Relaxed structures: NbW3S3Se5

In NbW3S3Se5, one S atom in 6 (site 2 of 3) was replaced by N, P or As. All runs used one cell of 24 atoms, in which the atoms and the lattice relaxed.

NbW3S3Se5 (Pm), relaxed in rev-vdW-DF2 (CP2K):
{"group": "Pm", "cell": {"a": 5.713, "b": 3.302, "c": 12.817, "beta": 90.69}, "sites": [["Nb", "1a", 0.8269, 0, 0.2553], ["S", "1b", 0.326, 0.5, 0.6273], ["S", "1b", 0.3318, 0.5, 0.8679], ["S", "1b", 0.67, 0.5, 0.3767], ["Se", "1a", 0.1709, 0, 0.1243], ["Se", "1a", 0.1783, 0, 0.3866], ["Se", "1a", 0.8257, 0, 0.6163], ["Se", "1a", 0.8338, 0, 0.8784], ["Se", "1b", 0.6639, 0.5, 0.117], ["W", "1a", 0.1702, 0, 0.7473], ["W", "1b", 0.3474, 0.5, 0.2553], ["W", "1b", 0.6551, 0.5, 0.7475]]}

N substituting for S (site 2 of 3) in NbW3S3Se5 (Pm), 1 in 6, relaxed in rVV10 (our DFT code):
24
Lattice="5.7596 -3.3276 -0.0935 -5.7596 -3.3276 0.0935 0.2192 -3.3276 -12.8471" pbc="T T T"
S -1.682 -4.991 -11.272
Se 1.185 -6.667 -11.239
S -1.669 -8.319 -11.064
Se -4.575 -6.643 -11.145
W -0.795 -6.551 -9.554
W 2.223 -4.991 -9.585
W -0.795 -3.431 -9.554
W -3.421 -4.991 -9.504
N -1.636 -4.991 -8.558
S 4.146 -4.991 -8.094
Se 1.239 -6.663 -7.898
Se 1.239 -3.32 -7.898
Se -1.05 -6.648 -4.944
S 1.872 -4.991 -4.856
Se -1.05 -3.335 -4.944
S -3.892 -4.991 -4.758
Nb 0.981 -6.658 -3.272
W 3.743 -4.991 -3.323
Nb 0.981 -3.325 -3.272
W -2.028 -4.991 -3.224
Se -0.993 -3.329 -1.555
Se 4.766 -3.326 -1.648
Se 1.923 -4.991 -1.509
Se 1.921 -1.664 -1.495

P substituting for S (site 2 of 3) in NbW3S3Se5 (Pm), 1 in 6, relaxed in r2SCAN+rVV10 (our DFT code):
24
Lattice="5.7192 -3.3058 -0.0596 -5.7192 -3.3058 0.0596 0.1399 -3.3058 -12.6938" pbc="T T T"
Se -4.62 -6.622 -11.079
Se 1.099 -6.601 -11.139
S -1.775 -8.264 -10.996
S -1.759 -4.959 -11
W -0.839 -6.607 -9.476
W 2.112 -4.959 -9.502
W -0.839 -3.311 -9.476
W -3.601 -4.959 -9.443
S 3.999 -4.959 -8.009
Se 1.127 -6.612 -7.854
P -1.721 -4.959 -7.931
Se 1.127 -3.305 -7.854
Se -1.017 -6.599 -4.881
Se -1.017 -3.318 -4.881
S -3.824 -4.959 -4.761
S 1.887 -4.959 -4.797
W 3.731 -4.959 -3.285
Nb 1.005 -6.629 -3.25
W -2.01 -4.959 -3.217
Nb 1.005 -3.288 -3.25
Se -0.978 -3.308 -1.586
Se 4.741 -3.304 -1.645
Se 1.924 -4.959 -1.52
Se 1.92 -1.653 -1.495

P substituting for S (site 2 of 3) in NbW3S3Se5 (Pm), 1 in 6, relaxed in rVV10 (our DFT code):
24
Lattice="5.8 -3.3517 -0.0714 -5.8 -3.3517 0.0714 0.1674 -3.3517 -12.758" pbc="T T T"
Se -4.67 -6.713 -11.155
Se 1.13 -6.694 -11.226
S -1.782 -8.379 -11.071
S -1.766 -5.028 -11.075
W 2.164 -5.028 -9.561
W -0.834 -6.697 -9.528
W -3.627 -5.028 -9.487
W -0.834 -3.359 -9.528
P -1.721 -5.028 -7.956
S 4.079 -5.028 -8.049
Se 1.164 -6.704 -7.878
Se 1.164 -3.351 -7.878
Se -1.028 -6.694 -4.926
Se -1.028 -3.361 -4.926
S -3.877 -5.028 -4.772
S 1.916 -5.028 -4.839
Nb 1.021 -6.708 -3.264
W 3.785 -5.028 -3.306
Nb 1.021 -3.347 -3.264
W -2.019 -5.028 -3.224
Se -0.981 -3.351 -1.562
Se 4.819 -3.353 -1.634
Se 1.958 -5.028 -1.497
Se 1.955 -1.676 -1.49

As substituting for S (site 2 of 3) in NbW3S3Se5 (Pm), 1 in 6, relaxed in r2SCAN+rVV10 (our DFT code) (doubtful):
24
Lattice="5.7293 -3.3084 -0.0114 -5.7293 -3.3084 0.0114 0.029 -3.3084 -12.7231" pbc="T T T"
Se -4.759 -6.627 -11.165
Se 0.971 -6.607 -11.177
S -1.902 -8.271 -11.059
S -1.887 -4.963 -11.025
W -0.977 -6.628 -9.528
W -3.764 -4.963 -9.526
W 1.983 -4.963 -9.534
W -0.977 -3.297 -9.528
S 3.853 -4.963 -8.014
Se 0.977 -6.617 -7.894
Se 0.977 -3.308 -7.894
As -1.884 -4.963 -7.825
Se -0.977 -6.601 -4.885
Se -0.977 -3.324 -4.885
S -3.784 -4.963 -4.814
S 1.932 -4.963 -4.765
W 3.785 -4.963 -3.251
Nb 1.035 -6.658 -3.244
W -1.994 -4.963 -3.235
Nb 1.035 -3.267 -3.244
Se -0.964 -3.316 -1.594
Se 4.765 -3.301 -1.605
Se 1.943 -4.963 -1.521
Se 1.939 -1.654 -1.466

As substituting for S (site 2 of 3) in NbW3S3Se5 (Pm), 1 in 6, relaxed in rVV10 (our DFT code):
24
Lattice="5.8086 -3.3553 -0.0219 -5.8086 -3.3553 0.0219 0.0524 -3.3553 -12.8061" pbc="T T T"
Se -4.802 -6.72 -11.258
Se 1.007 -6.701 -11.28
S -1.903 -8.388 -11.152
S -1.889 -5.033 -11.116
W -0.969 -6.72 -9.598
W -3.783 -5.033 -9.588
W 2.042 -5.033 -9.608
W -0.969 -3.346 -9.598
S 3.936 -5.033 -8.069
Se 1.019 -6.711 -7.935
Se 1.019 -3.355 -7.935
As -1.878 -5.033 -7.847
Se -0.994 -6.706 -4.932
Se -0.994 -3.36 -4.932
S -3.846 -5.033 -4.814
S 1.951 -5.033 -4.829
Nb 1.045 -6.715 -3.262
W 3.806 -5.033 -3.275
Nb 1.045 -3.351 -3.262
W -2.001 -5.033 -3.247
Se -0.976 -3.354 -1.577
Se 4.833 -3.357 -1.599
Se 1.965 -5.033 -1.484
Se 1.965 -1.678 -1.48

As substituting for S (site 2 of 3) in NbW3S3Se5 (Pm), 1 in 6, relaxed in rev-vdW-DF2 (CP2K):
24
Lattice="5.7409 -3.3154 -0.0177 -5.7409 -3.3154 0.0177 0.043 -3.3154 -12.7648" pbc="T T T"
Se -4.755 -6.639 -11.217
Se 0.986 -6.623 -11.235
S -1.888 -8.288 -11.106
S -1.876 -4.973 -11.068
W -0.97 -6.642 -9.561
W -3.747 -4.973 -9.554
W 2.012 -4.973 -9.569
W -0.97 -3.304 -9.561
S 3.877 -4.973 -8.037
Se 0.998 -6.631 -7.904
Se 0.998 -3.315 -7.904
As -1.869 -4.973 -7.808
Se -0.983 -6.626 -4.926
Se -0.983 -3.32 -4.926
S -3.796 -4.973 -4.804
S 1.935 -4.973 -4.811
Nb 1.028 -6.638 -3.259
W 3.77 -4.973 -3.269
Nb 1.028 -3.308 -3.259
W -1.974 -4.973 -3.247
Se -0.967 -3.315 -1.579
Se 4.774 -3.316 -1.597
Se 1.945 -4.973 -1.493
Se 1.945 -1.658 -1.485
